Relaxed structures: Al4P3Sb

In Al4P3Sb, every Sb atom was replaced by As or Bi. Each began in the structure of Al4P3Sb, and the atoms and the lattice relaxed within its symmetry.

Al4P3Bi (Amm2), relaxed in r2SCAN (VASP):
{"group": "Amm2", "cell": {"a": 4.012, "b": 8.049, "c": 11.377}, "sites": [["Al", "2a", 0, 0, 0.5193], ["Al", "2a", 0, 0, 0.998], ["Al", "4e", 0.5, 0.2323, 0.7418], ["Bi", "2b", 0.5, 0, 0.3737], ["P", "2b", 0.5, 0, 0.8744], ["P", "4d", 0, 0.2484, 0.1255]]}

Al4P3As (Amm2), held on the lattice of Al4P3Sb, relaxed in PBE (VASP):
{"group": "Amm2", "cell": {"a": 4.016, "b": 8.049, "c": 11.375}, "sites": [["Al", "2a", 0, 0, 0.5049], ["Al", "2a", 0, 0, 0.9997], ["Al", "4e", 0.5, 0.2449, 0.7479], ["As", "2b", 0.5, 0, 0.3748], ["P", "2b", 0.5, 0, 0.8749], ["P", "4d", 0, 0.2499, 0.125]]}

Al4P3As (Amm2), held on the lattice of Al4P3Sb, relaxed in r2SCAN (VASP):
{"group": "Amm2", "cell": {"a": 3.989, "b": 7.997, "c": 11.303}, "sites": [["Al", "2a", 0, 0, 0.5044], ["Al", "2a", 0, 0, 0.9998], ["Al", "4e", 0.5, 0.2453, 0.7481], ["As", "2b", 0.5, 0, 0.3747], ["P", "2b", 0.5, 0, 0.875], ["P", "4d", 0, 0.2499, 0.625]]}
